Relaxed structures: CoC6N6H8O2

One point defect at a time was put into CoC6N6H8O2: H vacancy (site 2 of 3); N vacancy (next to 1 C). The perfect cell has 46 atoms. Its lattice was held, and the atoms relaxed.

CoC6N6H8O2 (C2/m), spin-polarized, relaxed in r2SCAN+rVV10:
{"group": "C2/m", "cell": {"a": 11.85, "b": 7.311, "c": 6.361, "beta": 120.12}, "sites": [["C", "4i", 0.2294, 0, 0.8815], ["C", "8j", 0.0839, 0.3456, 0.3517], ["Co", "2a", 0, 0, 0], ["H", "4i", 0.1435, 0, 0.7007], ["H", "4i", 0.2419, 0.5, 0.7784], ["H", "8j", 0.2126, 0.3774, 0.0957], ["N", "4i", 0.1237, 0.5, 0.4676], ["N", "8j", 0.0536, 0.2011, 0.2636], ["O", "4i", 0.1851, 0, 0.0531]]}

CoC6N6H8O2 (C2/m), spin-polarized, relaxed in rVV10:
{"group": "C2/m", "cell": {"a": 11.979, "b": 7.379, "c": 6.377, "beta": 120.14}, "sites": [["C", "4i", 0.2289, 0, 0.8777], ["C", "8j", 0.0836, 0.3456, 0.352], ["Co", "2a", 0, 0, 0], ["H", "4i", 0.1428, 0, 0.697], ["H", "4i", 0.241, 0.5, 0.7779], ["H", "8j", 0.2135, 0.3778, 0.0997], ["N", "4i", 0.1231, 0.5, 0.468], ["N", "8j", 0.0536, 0.201, 0.2644], ["O", "4i", 0.1855, 0, 0.0523]]}

A neutral H vacancy (site 2 of 3) in CoC6N6H8O2 (C2/m), 46-atom cell, spin-polarized, relaxed in r2SCAN+rVV10:
45
Lattice="-2.7311 -3.6554 -5.5033 -2.7311 3.6554 -5.5033 9.1192 3.6554 -5.4996" pbc="T T T"
H 3.117 3.655 -12.657
N 0.647 2.186 -12.473
C 3.546 3.655 -11.657
H -1.815 0.891 -11.524
H 4.161 2.76 -11.527
H 4.161 4.551 -11.527
Co -5.282 0 -10.954
O -3.511 0 -10.829
O 2.467 3.655 -10.725
H 2.773 0.896 -10.503
C 3.386 0 -10.363
H 2.787 3.655 -9.795
N 0.25 2.183 -9.575
N 6.188 1.472 -9.549
N 6.188 5.839 -9.549
H 3.799 0 -9.356
C 0.292 -1.128 -9.083
C 0.292 1.128 -9.083
C 6.275 2.527 -9.066
C 6.275 4.783 -9.066
N 0.352 0 -8.437
N 6.389 3.655 -8.432
N 3.221 3.655 -8.094
N -2.825 0 -7.953
C 3.308 2.526 -7.454
C 3.308 4.785 -7.454
C -2.653 -1.128 -7.364
C -2.653 1.128 -7.364
H -0.038 3.655 -7.244
N 3.378 1.469 -6.97
N -2.531 -2.203 -6.922
N -2.531 2.203 -6.922
H 0.8 0 -6.721
H 6.909 3.655 -6.707
C 0.298 3.655 -6.201
H 0.916 2.764 -6.021
O 1.148 0 -5.801
O 7.215 3.655 -5.776
Co 3.173 0 -5.518
H 5.504 2.759 -5
H -0.517 -0.899 -4.943
H -0.517 0.899 -4.943
C 0.097 0 -4.833
N 2.981 1.473 -4.072
H 0.56 0 -3.848

A neutral H vacancy (site 2 of 3) in CoC6N6H8O2 (C2/m), 46-atom cell, spin-polarized, relaxed in rVV10:
45
Lattice="-2.7733 -3.6897 -5.5218 -2.7733 3.6897 -5.5218 9.2061 3.6897 -5.4912" pbc="T T T"
H 3.133 3.69 -12.688
N 0.639 2.21 -12.501
C 3.564 3.69 -11.682
H -1.848 0.896 -11.575
H 4.178 2.788 -11.544
H 4.178 4.592 -11.544
Co -5.343 0 -11.001
O -3.533 0 -10.814
O 2.467 3.69 -10.74
H 2.757 0.901 -10.5
C 3.375 0 -10.365
H 2.789 3.69 -9.798
N 6.235 1.483 -9.554
N 0.219 2.206 -9.6
N 6.235 5.897 -9.554
H 3.8 0 -9.357
C 0.264 -1.139 -9.113
C 0.264 1.139 -9.113
C 6.314 2.55 -9.074
C 6.314 4.829 -9.074
N 0.333 0 -8.469
N 6.415 3.69 -8.437
N 3.228 3.69 -8.092
N -2.868 0 -7.964
C 3.332 2.549 -7.456
C 3.332 4.83 -7.456
C -2.681 -1.142 -7.389
C -2.681 1.142 -7.389
H -0.068 3.69 -7.256
N -2.545 -2.233 -6.965
N 3.413 1.48 -6.979
N -2.545 2.233 -6.965
H 0.799 0 -6.749
H 6.932 3.69 -6.714
C 0.298 3.69 -6.216
H 0.926 2.794 -6.053
O 1.152 0 -5.819
O 7.251 3.69 -5.776
Co 3.196 0 -5.526
H 5.53 2.789 -4.978
H -0.526 -0.905 -4.95
H -0.526 0.905 -4.95
C 0.088 0 -4.835
N 2.992 1.484 -4.078
H 0.557 0 -3.847

A neutral N vacancy (next to 1 C) in CoC6N6H8O2 (C2/m), 46-atom cell, spin-polarized, relaxed in r2SCAN+rVV10:
45
Lattice="-2.7311 -3.6554 -5.5033 -2.7311 3.6554 -5.5033 9.1192 3.6554 -5.4996" pbc="T T T"
Co 3.671 3.674 -16.464
C 0.561 1.503 -12.856
H 3.157 3.496 -12.545
N 0.553 2.562 -12.369
H -1.819 0.849 -11.637
C 3.552 3.73 -11.557
H 3.902 4.766 -11.548
H 4.382 3.054 -11.33
O 4.384 0.221 -11.221
O -3.414 -0.124 -10.727
O 2.495 3.527 -10.613
H 2.6 0.923 -10.429
C 3.344 0.144 -10.246
H -3.045 -0.026 -9.824
H 2.803 3.774 -9.718
N 6.341 1.482 -9.487
N 6.134 5.85 -9.524
C 0.114 0.403 -9.371
N 0.039 1.567 -9.449
H 3.802 0.306 -9.272
N 0.189 -0.88 -9.231
C 6.354 2.543 -9.005
C 6.251 4.799 -9.033
N 6.384 3.683 -8.379
N -2.637 0.016 -8.049
N 3.261 4.021 -7.976
C -2.54 -1.108 -7.401
C -2.637 1.149 -7.409
C 3.43 2.908 -7.322
H -0.188 3.586 -7.2
N -2.447 -2.16 -6.909
N -2.652 2.208 -6.924
N 3.568 1.865 -6.822
H 6.775 3.776 -6.633
H 1.076 -0.595 -6.496
H 0.973 2.715 -6.181
C 0.32 3.589 -6.238
O 1.054 0.208 -5.962
Co 3.21 0.418 -5.465
H -0.819 -0.399 -5.287
C 0.104 0.034 -4.896
H 5.603 2.811 -4.76
H -0.106 1.024 -4.496
C 2.995 1.66 -4.232
H 0.511 -0.603 -4.106

A neutral N vacancy (next to 1 C) in CoC6N6H8O2 (C2/m), 46-atom cell, spin-polarized, relaxed in rVV10:
45
Lattice="-2.7733 -3.6897 -5.5218 -2.7733 3.6897 -5.5218 9.2061 3.6897 -5.4912" pbc="T T T"
Co 3.667 3.703 -16.496
C 0.506 1.531 -12.887
H 3.192 3.531 -12.602
N 0.489 2.594 -12.386
H -1.991 0.897 -11.678
C 3.582 3.776 -11.608
H 3.906 4.826 -11.594
H 4.43 3.116 -11.375
O 4.402 0.313 -11.252
O 2.514 3.54 -10.656
H 2.591 0.959 -10.431
C 3.352 0.185 -10.266
H -3.123 -0.087 -9.833
H 2.811 3.817 -9.753
N 6.414 1.483 -9.478
N 6.104 5.895 -9.547
N 0.032 1.56 -9.38
H 3.813 0.332 -9.284
C 0.115 0.387 -9.329
N 0.203 -0.91 -9.216
C 6.246 4.837 -9.054
C 6.4 2.56 -9.01
N 6.403 3.717 -8.393
N -2.674 0.008 -8.068
N 3.257 4.08 -8.002
C -2.547 -1.118 -7.409
C -2.698 1.159 -7.44
C 3.441 2.952 -7.359
H -0.199 3.517 -7.215
N -2.738 2.234 -6.969
N -2.424 -2.176 -6.912
N 3.594 1.894 -6.871
H 6.835 3.858 -6.653
H 1.086 -0.535 -6.532
H 1.046 2.801 -6.158
C 0.301 3.601 -6.245
O 1.015 0.269 -5.983
Co 3.254 0.451 -5.507
H -0.761 -0.569 -5.235
O -0.711 3.442 -5.223
C 0.108 -0.004 -4.874
H 5.673 2.873 -4.79
H -0.219 0.969 -4.494
C 3.053 1.676 -4.243
H 0.619 -0.565 -4.078
